Relaxed structures: Al8P5Sb3

In Al8P5Sb3, every Sb atom was replaced by As or Bi. Each began in the structure of Al8P5Sb3, and the atoms and the lattice relaxed within its symmetry.

Al8P5Sb3 (Amm2), relaxed in PBEsol:
{"group": "Amm2", "cell": {"a": 4.051, "b": 8.112, "c": 22.776}, "sites": [["Al", "2a", 0, 0, 0.0123], ["Al", "2a", 0, 0, 0.2515], ["Al", "2a", 0, 0, 0.4985], ["Al", "2a", 0, 0, 0.7446], ["Al", "4e", 0.5, 0.2321, 0.1342], ["Al", "4e", 0.5, 0.2434, 0.862], ["P", "2b", 0.5, 0, 0.0703], ["P", "2b", 0.5, 0, 0.3084], ["P", "2b", 0.5, 0, 0.8015], ["P", "4d", 0, 0.242, 0.1913], ["Sb", "2b", 0.5, 0, 0.5697], ["Sb", "4d", 0, 0.2381, 0.934]]}

Al8P5As3 (Amm2), relaxed in PBEsol:
{"group": "Amm2", "cell": {"a": 3.924, "b": 7.849, "c": 22.148}, "sites": [["Al", "2a", 0, 0, 0.0035], ["Al", "2a", 0, 0, 0.2505], ["Al", "2a", 0, 0, 0.4997], ["Al", "2a", 0, 0, 0.7483], ["Al", "4e", 0.5, 0.2441, 0.1278], ["Al", "4e", 0.5, 0.2478, 0.8711], ["As", "2b", 0.5, 0, 0.5648], ["As", "4d", 0, 0.2468, 0.9364], ["P", "2b", 0.5, 0, 0.0647], ["P", "2b", 0.5, 0, 0.3113], ["P", "2b", 0.5, 0, 0.8092], ["P", "4d", 0, 0.2474, 0.1886]]}

Al8P5As3 (Amm2), relaxed in r2SCAN:
{"group": "Amm2", "cell": {"a": 3.928, "b": 7.856, "c": 22.185}, "sites": [["Al", "2a", 0, 0, 0.0033], ["Al", "2a", 0, 0, 0.2504], ["Al", "2a", 0, 0, 0.4998], ["Al", "2a", 0, 0, 0.7485], ["Al", "4e", 0.5, 0.2444, 0.1277], ["Al", "4e", 0.5, 0.2481, 0.8713], ["As", "2b", 0.5, 0, 0.5647], ["As", "4d", 0, 0.2471, 0.9364], ["P", "2b", 0.5, 0, 0.0646], ["P", "2b", 0.5, 0, 0.3113], ["P", "2b", 0.5, 0, 0.8094], ["P", "4d", 0, 0.2476, 0.1886]]}

Al8P5Bi3 (Amm2), relaxed in PBEsol:
{"group": "Amm2", "cell": {"a": 4.091, "b": 8.2, "c": 23.027}, "sites": [["Al", "2a", 0, 0, 0.0156], ["Al", "2a", 0, 0, 0.2517], ["Al", "2a", 0, 0, 0.4979], ["Al", "2a", 0, 0, 0.7432], ["Al", "4e", 0.5, 0.2284, 0.1364], ["Al", "4e", 0.5, 0.242, 0.8588], ["Bi", "2b", 0.5, 0, 0.5714], ["Bi", "4d", 0, 0.2345, 0.9332], ["P", "2b", 0.5, 0, 0.0726], ["P", "2b", 0.5, 0, 0.3073], ["P", "2b", 0.5, 0, 0.7988], ["P", "4d", 0, 0.2404, 0.1923]]}

Al8P5Bi3 (Amm2), relaxed in r2SCAN:
{"group": "Amm2", "cell": {"a": 4.097, "b": 8.212, "c": 23.119}, "sites": [["Al", "2a", 0, 0, 0.015], ["Al", "2a", 0, 0, 0.2513], ["Al", "2a", 0, 0, 0.4983], ["Al", "2a", 0, 0, 0.7438], ["Al", "4e", 0.5, 0.2288, 0.1361], ["Al", "4e", 0.5, 0.2428, 0.8592], ["Bi", "2b", 0.5, 0, 0.5712], ["Bi", "4d", 0, 0.2359, 0.9333], ["P", "2b", 0.5, 0, 0.0724], ["P", "2b", 0.5, 0, 0.3071], ["P", "2b", 0.5, 0, 0.7995], ["P", "4d", 0, 0.2408, 0.1921]]}

Al8P5As3 (Amm2), held on the lattice of Al8P5Sb3, relaxed in HSE06:
{"group": "Amm2", "cell": {"a": 4.052, "b": 8.115, "c": 22.865}, "sites": [["Al", "2a", 0, 0, 0.0033], ["Al", "2a", 0, 0, 0.2502], ["Al", "2a", 0, 0, 0.4999], ["Al", "2a", 0, 0, 0.7486], ["Al", "4e", 0.5, 0.2442, 0.1277], ["Al", "4e", 0.5, 0.2484, 0.8712], ["As", "2b", 0.5, 0, 0.5647], ["As", "4d", 0, 0.2475, 0.9364], ["P", "2b", 0.5, 0, 0.0648], ["P", "2b", 0.5, 0, 0.3111], ["P", "2b", 0.5, 0, 0.8095], ["P", "4d", 0, 0.2476, 0.1886]]}

Al8P5As3 (Amm2), held on the lattice of Al8P5Sb3, relaxed in PBEsol:
{"group": "Amm2", "cell": {"a": 4.051, "b": 8.112, "c": 22.776}, "sites": [["Al", "2a", 0, 0, 0.0034], ["Al", "2a", 0, 0, 0.2503], ["Al", "2a", 0, 0, 0.4998], ["Al", "2a", 0, 0, 0.7485], ["Al", "4e", 0.5, 0.2441, 0.1278], ["Al", "4e", 0.5, 0.2483, 0.8711], ["As", "2b", 0.5, 0, 0.5648], ["As", "4d", 0, 0.2473, 0.9364], ["P", "2b", 0.5, 0, 0.0649], ["P", "2b", 0.5, 0, 0.3111], ["P", "2b", 0.5, 0, 0.8094], ["P", "4d", 0, 0.2476, 0.1886]]}

Al8P5As3 (Amm2), held on the lattice of Al8P5Sb3, relaxed in r2SCAN:
{"group": "Amm2", "cell": {"a": 4.058, "b": 8.127, "c": 22.865}, "sites": [["Al", "2a", 0, 0, 0.0032], ["Al", "2a", 0, 0, 0.2502], ["Al", "2a", 0, 0, 0.4999], ["Al", "2a", 0, 0, 0.7486], ["Al", "4e", 0.5, 0.2444, 0.1276], ["Al", "4e", 0.5, 0.2484, 0.8713], ["As", "2b", 0.5, 0, 0.5646], ["As", "4d", 0, 0.2476, 0.9365], ["P", "2b", 0.5, 0, 0.0648], ["P", "2b", 0.5, 0, 0.3111], ["P", "2b", 0.5, 0, 0.8096], ["P", "4d", 0, 0.2477, 0.1886]]}
